Monoclinic Cu8Pt3 from first principles

This crystal was modelled from Cu8Al3 (C2/m) by replacing Al by Ti, then replacing Ti by Pt.

How was it computed?
Structure relaxed by r2SCAN in the program VASP. Relaxed separately: the machine-learned potential PET-OMat-S.

Computing times, on virtual CPUs of a shared Intel Xeon server
Method | k-points | One run
r2SCAN (VASP) | 9×9×4 | not given
r2SCAN (GPAW) | 9×9×4 | 7.3 min on 8 CPUs
PET-OMat-S | n/a | under 1 s on 1 CPU
One run is the wall time to compute the 11-atom cell from scratch, at fixed geometry with those k-points, plus any analysis of its bands, orbitals and charges, which differs between methods.

The density of states is a broadened average over interpolated bands, and can be 20% or more from the value at the Fermi level itself.

Where are the atoms?
The crystal is monoclinic, C2/m (No. 12), with a = 8.204 Å, b = 3.718 Å, c = 9.482 Å, β = 105.6°. Its sites are Pt 2a (0, 0, 0), 4i (0.093, 0, 0.641); Cu 4i (0.182, 0, 0.271), 4i (0.726, 0, 0.090), 4i (0.362, 0, 0.545), 4i (0.454, 0, 0.181).

What does the calculation predict?
Property | r2SCAN | PET-OMat-S
Formation energy (eV/atom) | −0.148 | −0.127
Volume per atom (Å³) | 12.66 | 12.97
Bulk modulus (GPa) | n/a | 170
Density of states within 0.4 eV of E_F (states/eV per atom) | 0.34 | n/a

It has no band gap in r2SCAN, and the states at the Fermi level are mainly Cu d and Pt d.

What is known of its stability?
At 0 K, PET-OMat-S finds no imaginary vibration in a supercell of 44 atoms.